Orthorhombic SrCu3InS4 from first principles

This crystal was derived from BaCu3InS4 (Ama2) by replacing Ba by Sr.

VASP relaxed the cell in r2SCAN, with PBE PAW potentials (S, Cu, Sr_sv, In_d), a 520 eV cutoff, Gaussian smearing of 0.02 eV. That geometry also served for the hybrid HSE06 (VASP). A copy was also relaxed with PBEsol (GPAW).

Computing times, on virtual CPUs of a shared Intel Xeon server
Method | k-points | One run
r2SCAN (VASP) | 2×4×4 | not given
PBEsol (GPAW) | 2×4×4 | 3.2 min on 4 CPUs
rSCAN (GPAW) | 2×4×4 | 6.9 min on 8 CPUs
r2SCANh (VASP) | 1×2×2 | not given
HSE06 (VASP) | 1×2×2 | not given
One run is the wall time to compute the 18-atom cell from scratch, at fixed geometry with those k-points, plus any analysis of its bands, orbitals and charges, which differs between methods.

The formation energy's elemental references include the S8 molecule. Optical values are for the mean permittivity over polarisations, from direct transitions, broadened by 0.1 eV or more, and lack excitons, local fields and phonons. They have a k-mesh of their own (4×6×6), which can leave them a few per cent off. For HSE06 they come from the transitions of r2SCAN, all moved by the difference between the direct gaps, which can jump by a few tenths of an eV where that gap changes its k-point or its bands. The onset of absorption is not the band gap. In tests on known crystals, it was typically 23% too low in PBEsol and 8% too low in r2SCAN, but 9% too high with the hybrid HSE06.

The crystal is orthorhombic (Ama2). Its primitive cell in POSCAR format:
SrCu3InS4
1.0
10.4259 0 0
0 5.2722 3.3107
0 -5.2722 3.3107
S Cu In Sr
8 6 2 2
Direct
0.25 0.8444 0.6973
0.75 0.6973 0.8444
0.25 0.1355 0.3193
0.75 0.3193 0.1355
0.0703 0.5095 0.0106
0.9297 0.0106 0.5095
0.4297 0.5095 0.0106
0.5703 0.0106 0.5095
0.25 0.4093 0.1757
0.75 0.1757 0.4093
0.1259 0.8071 0.3787
0.8741 0.3787 0.8071
0.3741 0.8071 0.3787
0.6259 0.3787 0.8071
0.25 0.4566 0.7234
0.75 0.7234 0.4566
0 0.009 0.009
0.5 0.009 0.009

Method | Band gap (eV) | Formation energy (eV/atom) | Volume per atom (Å³) | Onset of strong absorption (10 per μm), in eV
r2SCAN | 1.02 | −0.885 | 20.22 | 2.26
HSE06 | 1.93 | n/a | n/a | 2.92
PBEsol | 0.67 | −0.759 | 19.66 | 1.90

In r2SCAN the gap is indirect; the valence edge is mainly Cu d and S p.

At 0 K, the machine-learned potential PET-OMat-S finds no imaginary vibration in a supercell of 72 atoms.